Relaxed structures: Y2AlN3

In Y2AlN3, a fraction x of the Al atoms was replaced by Ga. Every composition used one cell of 12 atoms with 2 of these sites, and the atoms and the lattice relaxed.

Y2AlN3 (Immm), relaxed in rev-vdW-DF2 (VASP):
{"group": "Immm", "cell": {"a": 3.253, "b": 4.806, "c": 9.756}, "sites": [["Al", "2a", 0, 0, 0], ["N", "2d", 0, 0.5, 0], ["N", "4j", 0, 0.5, 0.352], ["Y", "4i", 0, 0, 0.3339]]}

Y2AlN3 (Immm), relaxed in r2SCAN+D3(BJ) (our DFT code):
{"group": "Immm", "cell": {"a": 3.239, "b": 4.794, "c": 9.74}, "sites": [["Al", "2a", 0, 0, 0], ["N", "2d", 0, 0.5, 0], ["N", "4j", 0, 0.5, 0.353], ["Y", "4i", 0, 0, 0.3341]]}

Y4AlGaN6 (C2/m), unstable to distortion according to a learned potential, relaxed in r2SCAN (our DFT code):
{"group": "C2/m", "cell": {"a": 5.847, "b": 9.767, "c": 5.849, "beta": 111.83}, "sites": [["Al", "2d", 0, 0.5, 0.5], ["Ga", "2a", 0, 0, 0], ["N", "4i", 0.2255, 0.5, 0.2776], ["N", "8j", 0.2482, 0.1514, 0.2474], ["Y", "4g", 0, 0.3347, 0], ["Y", "4h", 0, 0.1652, 0.5]]}

Y4AlGaN6 (C2/m), unstable to distortion according to a learned potential, relaxed in rev-vdW-DF2 (VASP):
{"group": "C2/m", "cell": {"a": 5.845, "b": 9.757, "c": 5.845, "beta": 111.65}, "sites": [["Al", "2d", 0, 0.5, 0.5], ["Ga", "2a", 0, 0, 0], ["N", "4i", 0.2258, 0.5, 0.2767], ["N", "8j", 0.2498, 0.1527, 0.2488], ["Y", "4g", 0, 0.3344, 0], ["Y", "4h", 0, 0.1654, 0.5]]}

Y4AlGaN6 (C2/m), unstable to distortion according to a learned potential, relaxed in r2SCAN+D3(BJ) (our DFT code):
{"group": "C2/m", "cell": {"a": 5.825, "b": 9.734, "c": 5.826, "beta": 111.79}, "sites": [["Al", "2d", 0, 0.5, 0.5], ["Ga", "2a", 0, 0, 0], ["N", "4i", 0.2258, 0.5, 0.2771], ["N", "8j", 0.2484, 0.1512, 0.2476], ["Y", "4g", 0, 0.3346, 0], ["Y", "4h", 0, 0.1654, 0.5]]}

Y4AlGaN6 (C2/m), unstable to distortion according to a learned potential, relaxed in optB88-vdW (SIESTA):
{"group": "C2/m", "cell": {"a": 5.882, "b": 9.831, "c": 5.881, "beta": 111.54}, "sites": [["Al", "2d", 0, 0.5, 0.5], ["Ga", "2a", 0, 0, 0], ["N", "4i", 0.2268, 0.5, 0.2752], ["N", "8j", 0.2492, 0.3463, 0.7502], ["Y", "4g", 0, 0.3346, 0], ["Y", "4h", 0, 0.165, 0.5]]}

Y2GaN3 (Immm), relaxed in r2SCAN (our DFT code):
{"group": "Immm", "cell": {"a": 3.306, "b": 4.852, "c": 9.795}, "sites": [["Ga", "2a", 0, 0, 0], ["N", "2d", 0, 0.5, 0], ["N", "4j", 0, 0.5, 0.3466], ["Y", "4i", 0, 0, 0.335]]}

Y2GaN3 (Immm), relaxed in PBEsol (our DFT code):
{"group": "Immm", "cell": {"a": 3.295, "b": 4.822, "c": 9.729}, "sites": [["Ga", "2a", 0, 0, 0], ["N", "2d", 0, 0.5, 0], ["N", "4j", 0, 0.5, 0.3454], ["Y", "4i", 0, 0, 0.3345]]}

Y2GaN3 (Immm), relaxed in rev-vdW-DF2 (VASP):
{"group": "Immm", "cell": {"a": 3.317, "b": 4.842, "c": 9.791}, "sites": [["Ga", "2a", 0, 0, 0], ["N", "2d", 0, 0.5, 0], ["N", "4j", 0, 0.5, 0.3447], ["Y", "4i", 0, 0, 0.3347]]}

Y2GaN3 (Immm), relaxed in optB88-vdW (SIESTA):
{"group": "Immm", "cell": {"a": 3.345, "b": 4.869, "c": 9.872}, "sites": [["Ga", "2a", 0, 0, 0], ["N", "2d", 0, 0.5, 0], ["N", "4j", 0, 0.5, 0.3432], ["Y", "4i", 0, 0, 0.3351]]}
